Relaxed structures: LaC2

Hydrostatic pressure was applied to LaC2. The atoms and the lattice relaxed at each pressure.

LaC2 (I4/mmm), relaxed in PBE (VASP):
{"group": "I4/mmm", "cell": {"a": 3.95, "c": 6.571}, "sites": [["C", "4e", 0, 0, 0.4014], ["La", "2a", 0, 0, 0]]}

LaC2 (I4/mmm), relaxed in r2SCAN+D4 (VASP):
{"group": "I4/mmm", "cell": {"a": 3.937, "c": 6.557}, "sites": [["C", "4e", 0, 0, 0.4017], ["La", "2a", 0, 0, 0]]}

LaC2 (I4/mmm), at 2 GPa, relaxed in PBE (VASP):
{"group": "I4/mmm", "cell": {"a": 3.916, "c": 6.543}, "sites": [["C", "4e", 0, 0, 0.401], ["La", "2a", 0, 0, 0]]}

LaC2 (I4/mmm), at 2 GPa, relaxed in r2SCAN+D4 (VASP):
{"group": "I4/mmm", "cell": {"a": 3.906, "c": 6.529}, "sites": [["C", "4e", 0, 0, 0.4013], ["La", "2a", 0, 0, 0]]}

LaC2 (I4/mmm), at 4 GPa, relaxed in PBE (VASP):
{"group": "I4/mmm", "cell": {"a": 3.886, "c": 6.516}, "sites": [["C", "4e", 0, 0, 0.4006], ["La", "2a", 0, 0, 0]]}

LaC2 (I4/mmm), at 4 GPa, relaxed in r2SCAN+D4 (VASP):
{"group": "I4/mmm", "cell": {"a": 3.878, "c": 6.503}, "sites": [["C", "4e", 0, 0, 0.401], ["La", "2a", 0, 0, 0]]}

LaC2 (I4/mmm), at 6 GPa, relaxed in PBE (VASP):
{"group": "I4/mmm", "cell": {"a": 3.858, "c": 6.491}, "sites": [["C", "4e", 0, 0, 0.4003], ["La", "2a", 0, 0, 0]]}

LaC2 (I4/mmm), at 6 GPa, relaxed in r2SCAN+D4 (VASP):
{"group": "I4/mmm", "cell": {"a": 3.852, "c": 6.479}, "sites": [["C", "4e", 0, 0, 0.4007], ["La", "2a", 0, 0, 0]]}

LaC2 (I4/mmm), at 8 GPa, relaxed in PBE (VASP):
{"group": "I4/mmm", "cell": {"a": 3.833, "c": 6.467}, "sites": [["C", "4e", 0, 0, 0.4], ["La", "2a", 0, 0, 0]]}

LaC2 (I4/mmm), at 8 GPa, relaxed in r2SCAN+D4 (VASP):
{"group": "I4/mmm", "cell": {"a": 3.829, "c": 6.456}, "sites": [["C", "4e", 0, 0, 0.4004], ["La", "2a", 0, 0, 0]]}
